La4B2O2N3 (Cm)

La4B2O2N3 was modelled from La4B2N5 (C2/m) by replacing 40% of the N by O in an ordered pattern.

How was it computed?
PBEsol: plane-wave DFT (VASP), gave the structure
SevenNet-l3i5: machine-learned potential, relaxed for itself

Computing times, on virtual CPUs of a shared Intel Xeon server
Method | k-points | One run
PBEsol (VASP) | 8×8×8 | 3.3 min on 8 CPUs
TPSS (VASP) | 8×8×8 | 5.8 min on 8 CPUs
SevenNet-l3i5 | n/a | 1.3 s on 1 CPU
One run is the wall time to compute the 11-atom cell from scratch, at fixed geometry with those k-points, plus any analysis of its bands, orbitals and charges, which differs between methods.

The density of states is a broadened average over interpolated bands, and can be 20% or more from the value at the Fermi level itself.

Where are the atoms?
The crystal is monoclinic (Cm). Its primitive cell in POSCAR format:
La4B2O2N3
1.0
0 -3.6553 0
-6.1863 1.8276 0.012
-0.4547 -1.8276 -6.9898
B N O La
2 3 2 4
Direct
0.0218 0.9369 0.8932
0.9824 0.0679 0.1031
0.1746 0.0536 0.7043
0.0995 0.304 0.1051
0.0091 0.5136 0.4954
0.8238 0.9391 0.2915
0.8987 0.6963 0.8988
0.4276 0.2444 0.3891
0.5723 0.7594 0.6148
0.7258 0.2962 0.8446
0.2643 0.6887 0.16

What is known of its stability?
At 0 K, SevenNet-l3i5 finds no imaginary vibration in a supercell of 44 atoms. Its PBEsol energy of mixing from La4B2N5 and La4B2O5 in the C2/m structure is −29 meV/atom.

What does the calculation predict?
Property | PBEsol | SevenNet-l3i5
Formation energy (eV/atom) | −1.896 | −1.853
Volume per atom (Å³) | 14.37 | 14.77
Bulk modulus (GPa) | n/a | 135
Density of states within 0.4 eV of E_F (states/eV per atom) | 0.29 | n/a

It has no band gap in PBEsol.